Relaxed structures: BaSrZr2O6

Biaxial strain was applied to BaSrZr2O6 in the (001) plane. Positive strain is tensile. Indices refer to the conventional cell of the ordered crystal (Amm2). On the cubic axes of the simpler crystal in which Sr and Ba aren't told apart, (001) is of the type {110}. The atoms and the rest of the lattice relaxed, so that the only stress is the imposed one.

BaSrZr2O6 (Amm2), +1.5% biaxial strain in the (001) plane, relaxed in PBEsol (VASP):
{"group": "Amm2", "cell": {"a": 8.442, "b": 5.972, "c": 5.832}, "sites": [["Ba", "2a", 0, 0, 0.9994], ["O", "2a", 0, 0, 0.4948], ["O", "2b", 0.5, 0, 0.4861], ["O", "8f", 0.2564, 0.2467, 0.2413], ["Sr", "2b", 0.5, 0, 0.0168], ["Zr", "4c", 0.2534, 0, 0.4987]]}

BaSrZr2O6 (Amm2), +3% biaxial strain in the (001) plane, relaxed in PBEsol (VASP):
{"group": "Amm2", "cell": {"a": 8.567, "b": 6.06, "c": 5.769}, "sites": [["Ba", "2a", 0, 0, 0.9988], ["O", "2a", 0, 0, 0.4959], ["O", "2b", 0.5, 0, 0.4897], ["O", "8f", 0.2566, 0.2473, 0.2421], ["Sr", "2b", 0.5, 0, 0.0112], ["Zr", "4c", 0.2538, 0, 0.498]]}

BaSrZr2O6 (Amm2), +4.5% biaxial strain in the (001) plane, relaxed in PBEsol (VASP):
{"group": "Amm2", "cell": {"a": 8.692, "b": 6.148, "c": 5.708}, "sites": [["Ba", "2a", 0, 0, 0.9971], ["O", "2a", 0, 0, 0.4964], ["O", "2b", 0.5, 0, 0.494], ["O", "8f", 0.2568, 0.2487, 0.2443], ["Sr", "2b", 0.5, 0, 0.0018], ["Zr", "4c", 0.2543, 0, 0.4967]]}

BaSrZr2O6 (Amm2), +4.5% biaxial strain in the (001) plane, other dimensions held, relaxed in PBEsol (VASP):
{"group": "Amm2", "cell": {"a": 8.692, "b": 6.148, "c": 5.898}, "sites": [["Ba", "2a", 0, 0, 0.004], ["O", "2a", 0, 0, 0.4938], ["O", "2b", 0.5, 0, 0.4808], ["O", "8f", 0.2557, 0.2452, 0.2364], ["Sr", "2b", 0.5, 0, 0.0341], ["Zr", "4c", 0.2536, 0, 0.5008]]}
